Relaxed structures: Pb2ZrTiO6

In Pb2ZrTiO6, every Ti atom was replaced by Nb, Sn or Hf. Each began in the structure of Pb2ZrTiO6, and the atoms and the lattice relaxed within its symmetry.

Pb2ZrHfO6 (Pmm2), held on the lattice of Pb2ZrTiO6, relaxed in PBEsol:
{"group": "Pmm2", "cell": {"a": 4.007, "b": 7.932, "c": 4.274}, "sites": [["Hf", "1c", 0.5, 0, 0.427], ["O", "1a", 0, 0, 0.5121], ["O", "1b", 0, 0.5, 0.5184], ["O", "1c", 0.5, 0, 0.9684], ["O", "1d", 0.5, 0.5, 0.967], ["O", "2h", 0.5, 0.2491, 0.5214], ["Pb", "2g", 0, 0.2495, 0.8792], ["Zr", "1d", 0.5, 0.5, 0.4254]]}
